Relaxed structures: Cu6In2SnSb

In Cu6In2SnSb, a fraction x of the Cu atoms was replaced by Pd. Every composition used one cell of 10 atoms with 6 of these sites, and the atoms and the lattice relaxed.

Cu5PdIn2SnSb (Pm), relaxed in PBEsol (GPAW):
{"group": "Pm", "cell": {"a": 5.286, "b": 4.247, "c": 7.559, "beta": 90.1}, "sites": [["Cu", "1a", 0.2462, 0, 0.8395], ["Cu", "1a", 0.501, 0, 0.4902], ["Cu", "1b", 0.2474, 0.5, 0.3302], ["Cu", "1b", 0.4675, 0.5, 0.9979], ["Cu", "1b", 0.7625, 0.5, 0.3409], ["In", "1a", 0.0069, 0, 0.5107], ["In", "1b", 0.9846, 0.5, 0.0004], ["Pd", "1a", 0.7483, 0, 0.8274], ["Sb", "1a", 0.5371, 0, 0.1641], ["Sn", "1b", 0.4987, 0.5, 0.6654]]}

Cu3Pd3In2SnSb (Pm), relaxed in PBEsol (GPAW):
{"group": "Pm", "cell": {"a": 5.364, "b": 4.352, "c": 7.517, "beta": 90.36}, "sites": [["Cu", "1a", 0.2479, 0, 0.8333], ["Cu", "1a", 0.5108, 0, 0.5005], ["Cu", "1b", 0.7518, 0.5, 0.3359], ["In", "1a", 0.007, 0, 0.5023], ["In", "1b", 0.9888, 0.5, 0.9948], ["Pd", "1a", 0.7508, 0, 0.8245], ["Pd", "1b", 0.2434, 0.5, 0.3417], ["Pd", "1b", 0.4811, 0.5, 0.9994], ["Sb", "1a", 0.5145, 0, 0.1733], ["Sn", "1b", 0.5039, 0.5, 0.6609]]}

CuPd5In2SnSb (Pm), relaxed in PBEsol (GPAW):
{"group": "Pm", "cell": {"a": 5.463, "b": 4.349, "c": 7.673, "beta": 90.36}, "sites": [["Cu", "1a", 0.2483, 0, 0.1679], ["In", "1a", 0.991, 0, 0.5023], ["In", "1b", 0.9931, 0.5, 0.9976], ["Pd", "1a", 0.479, 0, 0.4931], ["Pd", "1a", 0.7598, 0, 0.1651], ["Pd", "1b", 0.2414, 0.5, 0.6702], ["Pd", "1b", 0.4818, 0.5, 0.0058], ["Pd", "1b", 0.745, 0.5, 0.6696], ["Sb", "1a", 0.5044, 0, 0.8284], ["Sn", "1b", 0.5563, 0.5, 0.3333]]}

Pd6In2SnSb (Pmm2), relaxed in PBEsol (GPAW):
{"group": "Pmm2", "cell": {"a": 4.399, "b": 5.508, "c": 7.606}, "sites": [["In", "1a", 0, 0, 0.4967], ["In", "1c", 0.5, 0, 0.0029], ["Pd", "1b", 0, 0.5, 0.5008], ["Pd", "1d", 0.5, 0.5, 0.9995], ["Pd", "2g", 0, 0.2478, 0.1655], ["Pd", "2h", 0.5, 0.2467, 0.6675], ["Sb", "1b", 0, 0.5, 0.8337], ["Sn", "1d", 0.5, 0.5, 0.3337]]}
